InGaAl8As8Sb2 (Pm)

This crystal was modelled from InAl4As4Sb (R3m; itself made from AlAs by substitution) by replacing 50% of the In by Ga in an ordered pattern.

Structure relaxed by HSE06 in the program VASP. Relaxed separately: r2SCAN (VASP).

Computing times, on virtual CPUs of a shared AMD EPYC server
Method | k-points | One run
HSE06 (VASP) | 4×2×1 | 5.7 min on 12 CPUs
r2SCAN (VASP) | 6×3×1 | 5 min on 2 CPUs
LAK (VASP) | 6×3×1 | 7.1 min on 4 CPUs
CAM-B3LYP (VASP) | 3×2×1 | 6.1 min on 6 CPUs
One run is the wall time to compute the 20-atom cell from scratch, at fixed geometry with those k-points, plus any analysis of its bands, orbitals and charges, which differs between methods. Semilocal runs correct the energies, forces and stresses of HSE06 (VASP) for a coarse k-mesh, and a single run's time leaves them out.

Spin-orbit coupling is left out of the properties listed below, though the crystal holds Sb. The HSE06 k-mesh is coarse, which can put its gap about 0.05 eV off.

The crystal is monoclinic (Pm). Its primitive cell in fractional coordinates:
a, b, c = 4.11, 7.124, 16.973 Å; α, β, γ = 98.08°, 90°, 90°
Al 0 0.0016 0.9967
Al 0.5 0.4965 0.9993
Al 0.5 0.8969 0.1882
Al 0 0.3962 0.1919
Al 0 0.8036 0.408
Al 0.5 0.3028 0.4108
Al 0 0.1991 0.6035
Al 0.5 0.703 0.6009
As 0.5 0.8474 0.0415
As 0 0.3478 0.046
As 0 0.1504 0.4568
As 0.5 0.6533 0.4544
As 0.5 0.0507 0.652
As 0 0.5484 0.6437
As 0 0.9641 0.8504
As 0.5 0.4371 0.8539
Ga 0.5 0.1003 0.7999
In 0 0.6006 0.7996
Sb 0 0.7514 0.25
Sb 0.5 0.249 0.2527

Method | Band gap (eV) | Formation energy (eV/atom) | Volume per atom (Å³)
HSE06 | 1.26 | −0.495 | 24.60
r2SCAN | 0.90 | −0.482 | 24.64

In HSE06 the gap is direct in this ordered cell; the valence edge is mainly Sb p. CAM-B3LYP typically makes a semiconductor's gap 2.5 eV too wide. The hybrid CAM-B3LYP in the program VASP disagrees on the band gap, giving 3.84 eV. optPBE-vdW typically makes a semiconductor's gap 1.0 eV too narrow. OptPBE-vdW in the program VASP disagrees on the band gap, giving 0.34 eV. The tight-binding model GFN1-xTB has no result, as it failed a test of convergence.

At 0 K, the machine-learned potential MACE-MPA-0+D3(BJ) finds no imaginary vibration in a supercell of 40 atoms.